Relaxed structures: Y2Si2O7

One point defect at a time was put into Y2Si2O7: O vacancy (site 2 of 3); Si vacancy; Y vacancy. The perfect cell has 33 atoms. Its lattice was held, and the atoms relaxed.

A neutral O vacancy (site 2 of 3) in Y2Si2O7 (C2/m), 33-atom cell, relaxed in PBE:
{"group": "C2/m", "cell": {"a": 12.911, "b": 9.065, "c": 7.547, "beta": 95.3}, "sites": [["O", "4i", 0.0439, 0, 0.691], ["O", "4i", 0.1121, 0.5, 0.9907], ["O", "4i", 0.165, 0.5, 0.6648], ["O", "4i", 0.2256, 0.5, 0.3417], ["O", "8j", 0.0069, 0.3515, 0.2709], ["O", "8j", 0.1612, 0.1469, 0.9491], ["O", "8j", 0.1627, 0.1497, 0.3988], ["Si", "4i", 0.063, 0.5, 0.782], ["Si", "4i", 0.0842, 0, 0.9066], ["Si", "4i", 0.2316, 0, 0.4476], ["Y", "4h", 0, 0.191, 0.5], ["Y", "8j", 0.1699, 0.3098, 0.1692]]}

A neutral Y vacancy in Y2Si2O7 (C2/m), 33-atom cell, spin-polarized, relaxed in PBE:
{"group": "C2", "cell": {"a": 12.911, "b": 9.065, "c": 7.547, "beta": 95.3}, "sites": [["O", "2b", 0, 0.8191, 0.5], ["O", "4c", 0.006, 0.1873, 0.7814], ["O", "4c", 0.0074, 0.4834, 0.7135], ["O", "4c", 0.0588, 0.8414, 0.1879], ["O", "4c", 0.1191, 0.3158, 0.4832], ["O", "4c", 0.1523, 0.3729, 0.1502], ["O", "4c", 0.1579, 0.9717, 0.8946], ["O", "4c", 0.1728, 0.9762, 0.458], ["O", "4c", 0.176, 0.6824, 0.4349], ["O", "4c", 0.2004, 0.6803, 0.8727], ["O", "4c", 0.2249, 0.336, 0.8389], ["Si", "4c", 0.062, 0.334, 0.2814], ["Si", "4c", 0.1059, 0.83, 0.3931], ["Si", "4c", 0.2407, 0.8384, 0.9475], ["Y", "2a", 0, 0.0125, 0], ["Y", "4c", 0.1675, 0.5266, 0.66], ["Y", "4c", 0.1686, 0.1373, 0.6786]]}
